Nb4GaTe8 (F-43m)

Nb4GaTe8 was derived from Nb4GaS8 (F-43m) by replacing S by Te.

How was it computed?
r2SCAN: meta-GGA DFT (VASP), gave the structure
PBEsol: plane-wave DFT (VASP), relaxed for itself
MACE-MPA-0: machine-learned potential, relaxed for itself
TM: meta-GGA DFT (VASP), relaxed for itself

Computing times, on virtual CPUs of a shared Intel Xeon server
Method | k-points | One run
r2SCAN (VASP) | 6×6×6 | not given
r2SCAN (GPAW) | 6×6×6 | 2.8 min on 8 CPUs
PBEsol (VASP) | 6×6×6 | not given
TM (VASP) | 6×6×6 | not given
MACE-MPA-0 | n/a | under 1 s on 1 CPU
PBEsol+DMFT (w2dynamics) | 6×6×6 | not given
One run is the wall time to compute the 13-atom cell from scratch, at fixed geometry with those k-points, plus any analysis of its bands, orbitals and charges, which differs between methods. DMFT's k-points and times are for primitive cells, which can have fewer atoms, and one run covers its bands and all the iterations of its loop.

TM is Tao and Mo's meta-GGA, which comes from an expansion of the density matrix. The density of states is a broadened average over interpolated bands, and can be 20% or more from the value at the Fermi level itself.

Where are the atoms?
{"space_group": "F-43m (No. 216)", "abc_angstrom": [11.245, 11.245, 11.245], "angles": [90, 90, 90], "sites": [["Te", "16e", 0.1361, 0.1361, 0.1361], ["Te", "16e", 0.1364, 0.1364, 0.6364], ["Ga", "4a", 0, 0, 0], ["Nb", "16e", 0.0999, 0.0999, 0.4001]]}

What does the calculation predict?
Property | Method and value
Formation energy (eV/atom) | r2SCAN gives −0.530, PBEsol gives −0.439, MACE-MPA-0 gives −0.476, TM gives −0.482
Volume per atom (Å³) | r2SCAN gives 27.34, PBEsol gives 26.14, MACE-MPA-0 gives 27.67, TM gives 26.37
Bulk modulus (GPa) | MACE-MPA-0 gives 55
Density of states within 0.4 eV of E_F (states/eV per atom) | r2SCAN gives 0.60, PBEsol gives 0.62, TM gives 0.61

It has no band gap in r2SCAN, and the states at the Fermi level are mainly Nb d. Dynamical mean-field theory (PBEsol+DMFT in w2dynamics; U = 3.1 eV and J = 0.48 eV on Nb d; a static U of 2 eV on Te p) describes the paramagnet at 600 K. Such results depend on U and J, and some true Mott insulators stay metals. The paramagnet is a Fermi liquid. It has a mass enhancement of 1.2 and no large unscreened d moment.

What is known of its stability?
At 0 K, MACE-MPA-0 finds no imaginary vibration at the zone centre.